Relaxed structures: Y3InO6

In Y3InO6, one Y atom in 12 was replaced by Ti or La. All runs used one cell of 40 atoms, in which the atoms and the lattice relaxed.

Y3InO6 (R-3), relaxed in HSE06:
{"group": "R-3", "cell": {"a": 9.495, "c": 11.058}, "sites": [["In", "3a", 0, 0, 0], ["In", "3b", 0, 0, 0.5], ["O", "18f", 0.0272, 0.214, 0.4028], ["O", "18f", 0.0279, 0.1871, 0.875], ["Y", "18f", 0.0407, 0.2665, 0.2067]]}

Y3InO6 (R-3), relaxed in PBEsol:
{"group": "R-3", "cell": {"a": 9.476, "c": 11.019}, "sites": [["In", "3a", 0, 0, 0], ["In", "3b", 0, 0, 0.5], ["O", "18f", 0.0269, 0.2149, 0.4029], ["O", "18f", 0.0282, 0.1875, 0.8742], ["Y", "18f", 0.0406, 0.2664, 0.2066]]}

Y3InO6 (R-3), relaxed in r2SCAN+D3(BJ):
{"group": "R-3", "cell": {"a": 9.498, "c": 11.03}, "sites": [["In", "3a", 0, 0, 0], ["In", "3b", 0, 0, 0.5], ["O", "18f", 0.0265, 0.2134, 0.4026], ["O", "18f", 0.0281, 0.1873, 0.8753], ["Y", "18f", 0.0407, 0.2666, 0.2064]]}

Y3InO6 (R-3), relaxed in HISS:
{"group": "R-3", "cell": {"a": 9.471, "c": 11.021}, "sites": [["In", "3a", 0, 0, 0], ["In", "3b", 0, 0, 0.5], ["O", "18f", 0.0272, 0.2131, 0.4029], ["O", "18f", 0.0279, 0.1869, 0.8758], ["Y", "18f", 0.0408, 0.2667, 0.2064]]}

Ti substituting for Y in Y3InO6 (R-3), 1 in 12, spin-polarized, relaxed in HSE06:
40
Lattice="0.0168 -5.4519 -7.3206 4.7021 -2.7328 7.3149 -4.7352 -2.7325 7.3361" pbc="T T T"
O 1.884 -5.667 -2.928
O -0.748 -3.72 -2.887
In -0.015 -5.485 -1.826
O -1.901 -5.214 -0.768
O 1.157 -3.927 -0.787
O 0.707 -7.198 -0.747
O 3.077 -7.964 1.384
Y 0.864 -7.626 1.382
O -3.711 -6.886 1.386
Y -2.327 -5.132 1.387
Y 1.451 -3.617 1.365
O 0.603 -1.542 1.37
Y -2.397 -8.521 2.248
O -1.023 -6.768 2.319
Y 3.846 -6.009 2.28
O 1.633 -5.67 2.315
O -0.615 -3.942 2.255
Y -1.451 -1.872 2.302
In -0.019 -5.409 3.691
O -1.13 -1.687 4.484
O 0.611 -6.989 5.02
Y 2.324 -2.38 5.045
Y 1.467 -9.11 5.082
O -1.606 -5.11 5.121
Y -3.828 -4.886 5.085
O 0.911 -4.096 5.121
Y -1.443 -7.292 5.919
Y 2.294 -5.778 5.924
O 3.686 -4.013 5.907
O -0.636 -9.386 5.951
Ti -0.893 -3.326 5.989
O -3.016 -2.965 6.027
In 4.693 -2.736 7.312
O -0.755 -3.716 7.906
O -1.139 -7.005 8.082
O 1.88 -5.682 8.084
In -0.012 -5.468 9.129
O 0.752 -7.212 10.233
O -1.9 -5.224 10.198
O 1.092 -3.936 10.215

Ti substituting for Y in Y3InO6 (R-3), 1 in 12, spin-polarized, relaxed in PBEsol:
40
Lattice="0.0226 -5.4443 -7.2828 4.6878 -2.7318 7.2754 -4.7317 -2.731 7.3037" pbc="T T T"
O 1.89 -5.656 -2.923
O -0.747 -3.705 -2.869
In -0.008 -5.471 -1.814
O 0.715 -7.196 -0.752
O -1.902 -5.201 -0.767
O 1.163 -3.908 -0.788
O 3.064 -7.959 1.391
Y 0.856 -7.621 1.375
O -3.702 -6.877 1.387
Y -2.322 -5.128 1.382
Y 1.446 -3.616 1.359
O 0.593 -1.548 1.371
Y -2.39 -8.514 2.223
O -0.615 -3.935 2.242
O -1.026 -6.762 2.303
Y 3.837 -6.005 2.264
O 1.63 -5.668 2.3
Y -1.453 -1.874 2.297
In -0.021 -5.404 3.68
O -1.132 -1.743 4.492
O 0.609 -6.99 5.007
Y 2.314 -2.376 5.012
Y 1.456 -9.103 5.069
O -1.596 -5.092 5.129
Y -3.818 -4.876 5.064
O 0.887 -4.083 5.136
O -0.643 -9.374 5.91
Y -1.445 -7.284 5.888
Y 2.287 -5.769 5.891
O 3.673 -4.008 5.851
Ti -0.895 -3.295 5.931
O -3.006 -2.966 6.002
In 4.669 -2.737 7.272
O -0.768 -3.709 7.858
O -1.148 -7.018 8.043
O 1.89 -5.673 8.045
In -0.019 -5.464 9.077
O -1.918 -5.225 10.146
O 0.756 -7.214 10.18
O 1.088 -3.925 10.169

Ti substituting for Y in Y3InO6 (R-3), 1 in 12, spin-polarized, relaxed in r2SCAN:
40
Lattice="0.0178 -5.4671 -7.3189 4.714 -2.7402 7.3124 -4.7511 -2.741 7.3356" pbc="T T T"
O 1.884 -5.679 -2.935
O -0.751 -3.734 -2.888
In -0.015 -5.501 -1.825
O -1.904 -5.228 -0.768
O 1.157 -3.938 -0.787
O 0.719 -7.209 -0.743
O 3.084 -7.987 1.386
Y 0.867 -7.646 1.387
O -3.722 -6.905 1.381
Y -2.334 -5.147 1.388
Y 1.455 -3.627 1.366
O 0.603 -1.548 1.367
Y -2.404 -8.545 2.24
O -1.028 -6.787 2.322
Y 3.857 -6.025 2.275
O 1.639 -5.686 2.321
O -0.617 -3.952 2.255
Y -1.456 -1.879 2.303
In -0.02 -5.422 3.694
O -1.128 -1.708 4.491
O 0.611 -7.013 5.016
Y 2.326 -2.386 5.043
Y 1.469 -9.137 5.088
O -1.613 -5.123 5.122
Y -3.841 -4.9 5.088
O 0.909 -4.104 5.125
Y -1.451 -7.315 5.912
Y 2.299 -5.792 5.918
O 3.692 -4.024 5.903
O -0.644 -9.412 5.95
Ti -0.902 -3.33 5.986
O -3.03 -2.976 6.033
In 4.699 -2.744 7.309
O -0.759 -3.732 7.898
O -1.141 -7.026 8.077
O 1.883 -5.693 8.081
In -0.013 -5.485 9.127
O 0.755 -7.229 10.231
O -1.905 -5.241 10.194
O 1.089 -3.949 10.216

Ti substituting for Y in Y3InO6 (R-3), 1 in 12, spin-polarized, relaxed in r2SCAN+D3(BJ):
40
Lattice="0.0175 -5.4539 -7.2966 4.7024 -2.7333 7.2902 -4.7393 -2.7344 7.3132" pbc="T T T"
O 1.878 -5.662 -2.927
O -0.751 -3.727 -2.881
In -0.015 -5.487 -1.82
O -1.898 -5.218 -0.765
O 1.151 -3.929 -0.785
O 0.713 -7.193 -0.739
O 3.075 -7.967 1.381
Y 0.863 -7.628 1.387
O -3.712 -6.887 1.375
Y -2.329 -5.133 1.385
Y 1.452 -3.619 1.362
O 0.601 -1.546 1.361
Y -2.398 -8.525 2.231
O -0.615 -3.941 2.247
O -1.028 -6.77 2.318
Y 3.848 -6.009 2.266
O 1.635 -5.672 2.316
Y -1.453 -1.874 2.295
In -0.022 -5.408 3.683
O -1.121 -1.707 4.477
O 0.611 -6.998 4.997
Y 2.319 -2.38 5.029
Y 1.466 -9.116 5.075
O -1.609 -5.109 5.107
Y -3.831 -4.888 5.073
O 0.905 -4.094 5.112
O -0.643 -9.388 5.932
Y -1.447 -7.295 5.89
Y 2.294 -5.779 5.897
O 3.682 -4.014 5.883
Ti -0.897 -3.32 5.968
O -3.019 -2.971 6.017
In 4.688 -2.738 7.286
O -0.76 -3.724 7.878
O -1.135 -7.01 8.05
O 1.878 -5.675 8.054
In -0.014 -5.47 9.098
O 0.755 -7.208 10.201
O -1.901 -5.233 10.166
O 1.085 -3.938 10.188

Ti substituting for Y in Y3InO6 (R-3), 1 in 12, spin-polarized, relaxed in HISS:
40
Lattice="0.0167 -5.4364 -7.2977 4.6904 -2.7265 7.2931 -4.7211 -2.7248 7.3132" pbc="T T T"
O 1.871 -5.655 -2.914
O -0.74 -3.715 -2.879
In -0.015 -5.471 -1.821
O -1.887 -5.199 -0.767
O 1.15 -3.926 -0.785
O 0.686 -7.184 -0.747
O 3.071 -7.943 1.369
Y 0.861 -7.608 1.384
O -3.7 -6.867 1.374
Y -2.32 -5.115 1.385
Y 1.449 -3.606 1.364
O 0.602 -1.536 1.357
Y -2.388 -8.499 2.239
O -1.02 -6.746 2.323
Y 3.837 -5.991 2.269
O 1.628 -5.654 2.316
O -0.612 -3.932 2.256
Y -1.448 -1.865 2.291
In -0.017 -5.394 3.68
O -1.125 -1.67 4.468
O 0.611 -6.969 4.994
Y 2.318 -2.376 5.034
Y 1.465 -9.083 5.067
O -1.596 -5.096 5.099
Y -3.816 -4.874 5.072
O 0.91 -4.09 5.097
O -0.632 -9.363 5.943
Y -1.438 -7.272 5.897
Y 2.292 -5.764 5.903
O 3.682 -4.003 5.898
Ti -0.888 -3.313 5.969
O -3.001 -2.955 6.017
In 4.684 -2.729 7.289
O -0.751 -3.712 7.895
O -1.13 -6.979 8.058
O 1.868 -5.667 8.06
In -0.011 -5.452 9.101
O 0.748 -7.184 10.201
O -1.886 -5.213 10.169
O 1.087 -3.932 10.182

La substituting for Y in Y3InO6 (R-3), 1 in 12, relaxed in HSE06:
40
Lattice="-0.0218 -5.5085 -7.4003 4.7859 -2.7388 7.4029 -4.7578 -2.7478 7.3815" pbc="T T T"
O -1.172 -6.942 -2.981
O 1.901 -5.73 -2.919
O -0.779 -3.729 -2.934
In -0.003 -5.491 -1.847
O 0.838 -7.234 -0.759
O -1.918 -5.293 -0.771
O 1.128 -3.96 -0.753
In 4.762 -8.245 0.002
O 3.13 -8.009 1.389
Y 0.9 -7.691 1.413
O -3.744 -6.939 1.36
Y -2.346 -5.164 1.405
Y 1.466 -3.629 1.424
O 0.645 -1.532 1.383
Y -2.431 -8.578 2.304
O -1.02 -6.807 2.286
Y 3.887 -6.044 2.287
O 1.654 -5.735 2.303
O -0.627 -3.947 2.335
Y -1.459 -1.849 2.271
In 0.006 -5.528 3.68
O -1.7 -5.361 5
O 1.115 -4.221 5.009
Y 1.455 -9.108 5.081
O 0.618 -7.038 5.094
Y -3.918 -4.972 5.076
Y 2.47 -2.415 5.11
O -3.204 -2.978 5.921
O -0.623 -9.448 6.002
Y -1.485 -7.38 5.992
Y 2.362 -5.843 5.994
O 3.742 -4.071 6.048
La -0.881 -3.309 5.977
O -1.153 -7.021 8.162
O 1.923 -5.721 8.17
O -0.727 -3.715 8.257
In 0.02 -5.496 9.265
O 0.759 -7.268 10.308
O -1.895 -5.264 10.323
O 1.19 -3.948 10.323

La substituting for Y in Y3InO6 (R-3), 1 in 12, relaxed in PBEsol:
40
Lattice="-0.0255 -5.497 -7.3748 4.7848 -2.7345 7.3809 -4.7476 -2.7425 7.3539" pbc="T T T"
O -1.175 -6.936 -2.972
O 1.908 -5.72 -2.905
O -0.785 -3.719 -2.925
In -0.002 -5.481 -1.839
O 0.842 -7.229 -0.755
O -1.925 -5.285 -0.771
O 1.131 -3.942 -0.747
O 3.124 -7.99 1.394
Y 0.9 -7.676 1.411
O -3.735 -6.923 1.365
Y -2.342 -5.155 1.4
Y 1.464 -3.622 1.424
O 0.645 -1.532 1.388
Y -2.426 -8.56 2.294
O -1.022 -6.795 2.268
Y 3.883 -6.033 2.282
O 1.657 -5.725 2.288
O -0.626 -3.935 2.318
Y -1.456 -1.845 2.26
In 0.008 -5.516 3.668
O -1.701 -5.347 4.993
O 1.119 -4.209 5.001
Y 1.457 -9.088 5.065
O 0.619 -7.022 5.093
Y -3.91 -4.964 5.058
Y 2.472 -2.413 5.095
O -3.19 -2.974 5.885
O -0.616 -9.429 5.971
Y -1.479 -7.368 5.973
Y 2.365 -5.831 5.975
O 3.742 -4.065 6.026
La -0.876 -3.303 5.952
In 0.013 -10.97 7.36
O -1.149 -7.015 8.136
O 1.936 -5.709 8.145
O -0.726 -3.703 8.227
In 0.026 -5.487 9.234
O 0.771 -7.263 10.274
O -1.894 -5.256 10.283
O 1.197 -3.933 10.287

La substituting for Y in Y3InO6 (R-3), 1 in 12, relaxed in r2SCAN:
40
Lattice="-0.0224 -5.5268 -7.4069 4.8001 -2.7468 7.409 -4.7712 -2.756 7.387" pbc="T T T"
O -1.169 -6.961 -2.989
O 1.904 -5.746 -2.924
O -0.782 -3.746 -2.938
In -0.002 -5.508 -1.849
O 0.84 -7.251 -0.759
O -1.919 -5.315 -0.769
O 1.127 -3.973 -0.75
O 3.136 -8.033 1.386
Y 0.901 -7.717 1.415
O -3.752 -6.96 1.357
Y -2.353 -5.179 1.41
Y 1.47 -3.641 1.431
O 0.647 -1.539 1.38
Y -2.438 -8.606 2.302
O -1.026 -6.831 2.288
Y 3.898 -6.063 2.286
O 1.659 -5.756 2.305
O -0.63 -3.955 2.344
Y -1.464 -1.854 2.268
In 0.006 -5.546 3.682
O -1.706 -5.379 5
O 1.119 -4.232 5.008
Y 1.461 -9.135 5.088
O 0.619 -7.06 5.098
Y -3.929 -4.988 5.083
Y 2.478 -2.422 5.117
O -3.211 -2.987 5.926
O -0.623 -9.477 6.01
Y -1.49 -7.405 5.994
Y 2.37 -5.862 5.996
La -0.884 -3.318 5.976
O 3.752 -4.085 6.06
In 0.006 -11.027 7.389
O -1.151 -7.041 8.165
O 1.926 -5.735 8.175
O -0.732 -3.731 8.26
In 0.02 -5.512 9.273
O 0.762 -7.286 10.318
O -1.897 -5.283 10.332
O 1.19 -3.96 10.333

La substituting for Y in Y3InO6 (R-3), 1 in 12, relaxed in r2SCAN+D3(BJ):
40
Lattice="-0.024 -5.5141 -7.3816 4.7937 -2.7412 7.3852 -4.7607 -2.7499 7.3608" pbc="T T T"
O -1.168 -6.945 -2.978
O 1.902 -5.731 -2.911
O -0.784 -3.739 -2.927
In -0.001 -5.496 -1.841
O 0.842 -7.236 -0.756
O -1.917 -5.305 -0.769
O 1.126 -3.962 -0.747
O 3.13 -8.015 1.384
Y 0.901 -7.699 1.412
O -3.745 -6.944 1.354
Y -2.349 -5.169 1.405
Y 1.467 -3.632 1.427
O 0.648 -1.535 1.377
Y -2.433 -8.586 2.294
O -1.022 -6.816 2.279
Y 3.892 -6.05 2.279
O 1.659 -5.742 2.297
O -0.63 -3.947 2.334
Y -1.46 -1.85 2.26
In 0.007 -5.533 3.67
O -1.705 -5.367 4.983
O 1.12 -4.223 4.992
Y 1.459 -9.114 5.071
O 0.62 -7.043 5.083
Y -3.921 -4.978 5.065
Y 2.475 -2.418 5.1
O -3.203 -2.981 5.901
O -0.621 -9.457 5.987
Y -1.485 -7.389 5.975
Y 2.368 -5.849 5.977
O 3.747 -4.076 6.04
La -0.881 -3.311 5.954
In 0.009 -11.002 7.364
O -1.147 -7.025 8.14
O 1.924 -5.721 8.15
O -0.728 -3.724 8.233
In 0.023 -5.501 9.242
O 0.765 -7.271 10.282
O -1.889 -5.272 10.294
O 1.189 -3.952 10.296
